Crystal record: LaCu4In2 (I4/mmm)

LaCu4In2 was modelled from LaPd4In2 (I4/mmm) by replacing Pd by Cu.

We optimised the atoms and lattice with plane-wave r2SCAN in our DFT code, keeping the symmetry. We then ran the hybrid HSE06 (our DFT code) on the result. For comparison we relaxed it with PBEsol (our DFT code) and the machine-learned potential PET-MAD-S 1.6.

Computing times, on virtual CPUs of a shared AMD EPYC server
Method | k-points | One run
r2SCAN (our DFT code) | 9×9×9 | 50 s on 1 CPU
PBEsol (our DFT code) | 9×9×9 | 38 s on 1 CPU
r2SCAN+SOC (our DFT code) | 9×9×9 | 1.8 min on 6 CPUs
HSE06 (our DFT code) | 7×7×7 | 33 s on 8 CPUs
PET-MAD-S 1.6 | n/a | under 1 s on 1 CPU
One run is the wall time to compute the 7-atom cell from scratch, at fixed geometry with those k-points, plus any analysis of its bands, orbitals and charges, which differs between methods.

HSE06 tends to make a metal's bands too wide and its moments too large, so a GGA is often nearer to measurement. The density of states is a broadened average over interpolated bands, and can be 20% or more from the value at the Fermi level itself.

data_LaCu4In2
_symmetry_space_group_name_H-M 'I4/mmm'
_symmetry_Int_Tables_number 139
_cell_length_a 6.658
_cell_length_b 6.658
_cell_length_c 5.619
_cell_angle_alpha 90
_cell_angle_beta 90
_cell_angle_gamma 90
loop_
_atom_site_label
_atom_site_fract_x
_atom_site_fract_y
_atom_site_fract_z
Cu1 0.3185 0.3185 0
In1 0 0.5 0.25
La1 0 0 0

At 0 K, PBEsol finds it unstable against strain, though PBEsol in the program VASP finds no imaginary vibration at the zone centre.

Method | Formation energy (eV/atom) | Volume per atom (Å³) | Density of states at E_F (states/eV per atom) | Highest phonon at Γ (cm⁻¹)
r2SCAN | −0.211 | 17.79 | 0.34 | n/a
HSE06 | n/a | n/a | 0.27 | n/a
PBEsol | −0.182 | 17.33 | 0.35 | 249
PET-MAD-S 1.6 | −0.224 | 17.66 | n/a | 242

It has no band gap in r2SCAN. It has none in HSE06 either. VdW-DF2 in the program VASP disagrees on the volume per atom, giving 20.42 Å³.